Relaxed structures: FeTaO4

Films of FeTaO4 with (001) faces were cut to different thicknesses. Each has the bulk's composition, and bare surfaces. Indices refer to the conventional cell of the ordered crystal (P21/c). On the tetragonal axes of the simpler crystal in which Fe and Ta aren't told apart, (001) is of the type {101}. The in-plane lattice was held at the bulk's, and all atoms relaxed.

FeTaO4 (P21/c), spin-polarized, not the ground state, relaxed in r2SCAN (VASP):
{"group": "P2_1/c", "cell": {"a": 5.585, "b": 4.702, "c": 5.607, "beta": 114.04}, "sites": [["Fe", "2c", 0, 0, 0.5], ["O", "4e", 0.1601, 0.6949, 0.3572], ["O", "4e", 0.3536, 0.2015, 0.6585], ["Ta", "2b", 0.5, 0, 0]]}

FeTaO4 (P21/c), spin-polarized, not the ground state, relaxed in PBEsol (VASP):
{"group": "P2_1/c", "cell": {"a": 5.576, "b": 4.7, "c": 5.591, "beta": 114.32}, "sites": [["Fe", "2c", 0, 0, 0.5], ["O", "4e", 0.1582, 0.6962, 0.3563], ["O", "4e", 0.3541, 0.2026, 0.6582], ["Ta", "2b", 0.5, 0, 0]]}

The (001) surface of FeTaO4 (P21/c), 5.1 Å film, spin-polarized, not the ground state, relaxed in r2SCAN (VASP):
12
Lattice="5.5825 0 0 0 4.7047 0 0 0 17.1591" pbc="T T F"
O 3.655 0.168 6.485
O 0.891 4.535 6.654
Fe 5.084 0.89 7.44
Ta 2.431 3.806 7.397
O 4.006 2.538 7.911
O 1.257 2.177 8.046
O 2.506 4.529 9.113
O 5.339 0.186 9.248
Fe 4.261 3.242 9.719
Ta 1.332 1.454 9.762
O 2.872 2.183 10.505
O 0.108 2.52 10.674

The (001) surface of FeTaO4 (P21/c), 5.1 Å film, spin-polarized, not the ground state, relaxed in PBEsol (VASP):
12
Lattice="5.5762 0 0 0 4.6996 0 0 0 17.1591" pbc="T T F"
O 3.666 0.152 6.472
O 0.905 4.554 6.667
Fe 5.073 0.862 7.441
Ta 2.441 3.803 7.419
O 3.992 2.524 7.904
O 1.247 2.204 8.038
O 2.511 4.553 9.121
O 5.343 0.174 9.255
Ta 1.317 1.453 9.74
Fe 4.262 3.212 9.718
O 2.854 2.204 10.492
O 0.092 2.502 10.687

The (001) surface of FeTaO4 (P21/c), 7.6 Å film, spin-polarized, not the ground state, relaxed in r2SCAN (VASP):
18
Lattice="5.5825 0 0 0 4.7047 0 0 0 19.7064" pbc="T T F"
O 3.637 0.126 6.523
O 0.87 4.481 6.666
Ta 2.402 3.682 7.349
Fe 5.079 0.981 7.387
O 4.015 2.546 7.964
O 1.292 2.081 8.098
O 2.491 4.462 9.076
O 5.294 0.235 9.187
Ta 1.305 1.176 9.853
Fe 4.096 3.529 9.853
O 2.898 2.117 10.52
O 0.119 2.596 10.63
O 1.318 0.271 11.608
O 4.177 4.511 11.742
Fe 3.114 1.371 12.32
Ta 0.208 3.375 12.357
O 1.74 2.576 13.041
O 4.556 2.226 13.183

The (001) surface of FeTaO4 (P21/c), 7.6 Å film, spin-polarized, not the ground state, relaxed in PBEsol (VASP) (doubtful):
18
Lattice="5.5762 0 0 0 4.6996 0 0 0 19.7064" pbc="T T F"
O 3.721 0.086 6.594
O 0.96 4.468 6.774
Fe 5.118 0.962 7.449
Ta 2.478 3.661 7.464
O 1.347 2.046 8.098
O 4.097 2.517 8.126
O 5.307 0.142 9.226
O 2.576 4.474 9.171
Ta 1.304 1.175 9.853
Fe 4.092 3.525 9.853
O 2.877 2.208 10.48
O 0.031 2.576 10.535
O 1.26 0.303 11.609
O 4.087 4.533 11.58
Ta 0.129 3.388 12.243
Fe 3.066 1.388 12.257
O 1.648 2.581 12.932
O 4.462 2.264 13.112

The (001) surface of FeTaO4 (P21/c), 10.2 Å film, spin-polarized, not the ground state, relaxed in r2SCAN (VASP):
24
Lattice="5.5825 0 0 0 4.7047 0 0 0 22.2537" pbc="T T F"
O 3.645 0.158 6.49
O 0.874 4.513 6.648
Fe 5.081 0.957 7.392
Ta 2.416 3.752 7.359
O 4.002 2.561 7.974
O 1.282 2.124 8.055
O 2.496 4.499 9.077
O 5.32 0.234 9.187
Ta 1.289 1.329 9.799
Fe 4.125 3.426 9.816
O 2.891 2.072 10.581
O 0.125 2.604 10.679
O 1.332 0.252 11.575
O 4.149 4.425 11.672
Fe 2.915 1.073 12.438
Ta 0.168 3.681 12.454
O 1.72 2.587 13.066
O 4.544 2.147 13.177
O 0.175 4.476 14.198
O 3.038 0.208 14.28
Ta 4.624 1.399 14.895
Fe 1.959 3.309 14.861
O 0.583 2.16 15.606
O 3.395 2.511 15.763

The (001) surface of FeTaO4 (P21/c), 10.2 Å film, spin-polarized, not the ground state, relaxed in PBEsol (VASP):
24
Lattice="5.5762 0 0 0 4.6996 0 0 0 22.2537" pbc="T T F"
O 3.669 0.139 6.499
O 0.889 4.535 6.683
Fe 5.074 0.944 7.396
Ta 2.427 3.737 7.393
O 4.002 2.535 7.964
O 1.29 2.139 8.058
O 2.504 4.51 9.091
O 5.317 0.228 9.196
Ta 1.282 1.328 9.801
Fe 4.124 3.42 9.831
O 2.895 2.08 10.576
O 0.131 2.602 10.692
O 1.325 0.252 11.562
O 4.137 4.429 11.678
Fe 2.908 1.071 12.422
Ta 0.174 3.678 12.453
O 1.715 2.577 13.058
O 4.528 2.16 13.162
O 0.165 4.489 14.195
O 3.03 0.185 14.29
Ta 4.605 1.387 14.861
Fe 1.958 3.294 14.857
O 0.566 2.185 15.571
O 3.363 2.489 15.755
